BaSrInRh3O8 (R3m)

BaSrInRh3O8 was modelled from Sr2InRh3O8 (R3m) by replacing 50% of the Sr by Ba in an ordered pattern.

Method
Our DFT code relaxed the cell in HSE06, with our DFT code's soft PAW datasets, plane waves to 420 eV, Gaussian smearing of 0.02 eV. A copy was also relaxed with r2SCAN (our DFT code) and the machine-learned potential SevenNet-l3i5.

Computing times, on virtual CPUs of a shared AMD EPYC server
Method | k-points | One run
HSE06 (our DFT code) | 5×5×5 | 94 s on 4 CPUs
r2SCAN (our DFT code) | 5×5×5 | 82 s on 1 CPU
mBEEF (VASP) | 5×5×5 | not given
MS2 (GPAW) | 5×5×5 | not given
PBE0-1/3 (our DFT code) | 3×3×3 | 95 s on 1 CPU
SevenNet-l3i5 | n/a | under 1 s on 1 CPU
One run is the wall time to compute the 14-atom cell from scratch, at fixed geometry with those k-points, plus any analysis of its bands, orbitals and charges, which differs between methods. Semilocal runs correct the energies, forces and stresses of PBE0-1/3 (our DFT code) for a coarse k-mesh, and a single run's time leaves them out.

Structure
The crystal is trigonal (R3m). Its primitive cell in fractional coordinates:
a, b, c = 6.977, 6.977, 6.977 Å; α, β, γ = 53.64°, 53.64°, 53.64°
O 0.7865 0.7865 0.7865
O 0.2265 0.2265 0.2265
O 0.7284 0.2327 0.7284
O 0.2327 0.7284 0.7284
O 0.7284 0.7284 0.2327
O 0.266 0.8037 0.266
O 0.8037 0.266 0.266
O 0.266 0.266 0.8037
Ba 0.0006 0.0006 0.0006
Sr 0.6558 0.6558 0.6558
Rh 0.009 0.5017 0.009
Rh 0.5017 0.009 0.009
Rh 0.009 0.009 0.5017
In 0.4852 0.4852 0.4852

Stability
At 0 K, HSE06 finds no imaginary vibration at the zone centre.

Properties
Band gap (eV): HSE06 gives 3.07, r2SCAN gives 1.62
Formation energy (eV/atom): HSE06 gives −1.574, r2SCAN gives −1.642, SevenNet-l3i5 gives −1.401
Volume per atom (Å³): HSE06 gives 14.60, r2SCAN gives 14.79, SevenNet-l3i5 gives 15.26
Bulk modulus (GPa): SevenNet-l3i5 gives 97

In HSE06 the gap is direct. PBE0-1/3 typically makes a semiconductor's gap 1.1 eV too wide. The hybrid PBE0-1/3 in our DFT code disagrees on the band gap, giving 4.71 eV. PBEsol in our DFT code disagrees on the bulk modulus, giving 123 GPa.